Relaxed structures: AuInSe2

Films of AuInSe2 with (11-20) faces were cut to different thicknesses. Each has the bulk's composition, and bare surfaces. Indices refer to the conventional cell of the ordered crystal (R3m). The in-plane lattice was held at the bulk's, and all atoms relaxed.

The (11-20) surface of AuInSe2 (R3m), 4.3 Å film, relaxed in PBEsol (GPAW):
8
Lattice="7.2519 -0.0116 0 -2.5507 7.0165 0 0 0 15.1505" pbc="T T F"
Se 1.037 4.832 6.018
Se 5.878 0.835 6.673
In -0.705 3.269 7.219
Au 0.741 6.83 7.422
Au 2.017 3.322 7.729
In -1.98 6.777 7.932
Se 4.602 4.344 8.478
Se 2.313 1.324 9.132

The (11-20) surface of AuInSe2 (R3m), 6.5 Å film, relaxed in PBEsol (GPAW):
12
Lattice="7.2519 -0.0116 0 -2.5507 7.0165 0 0 0 17.301" pbc="T T F"
Se 1.304 4.42 6.143
Se 5.945 0.846 6.536
In -0.808 3.302 6.997
Au 0.907 6.635 7.124
In 0.086 0.132 8.65
Se 2.412 1.265 8.65
Au 1.566 4.049 8.65
Se 4.646 4.433 8.65
Au 0.907 6.635 10.177
In -0.808 3.302 10.304
Se 5.945 0.846 10.765
Se 1.304 4.42 11.158

The (11-20) surface of AuInSe2 (R3m), 8.6 Å film, relaxed in PBEsol (GPAW):
16
Lattice="7.2519 -0.0116 0 -2.5507 7.0165 0 0 0 19.4514" pbc="T T F"
Se 1.461 4.354 5.922
Se 5.821 1.036 6.74
In -0.588 3.434 7.163
Au 0.793 6.324 7.222
Au 1.876 3.838 8.417
In 0.006 0.101 8.619
Se 4.647 4.425 8.601
Se 2.438 1.005 8.719
Se 1.162 4.514 10.732
In -1.269 3.61 10.832
Se 5.922 0.917 10.851
Au 3.151 0.33 11.035
Au 2.068 2.815 12.23
In -1.863 6.942 12.288
Se 4.546 4.544 12.712
Se 2.736 0.845 13.53
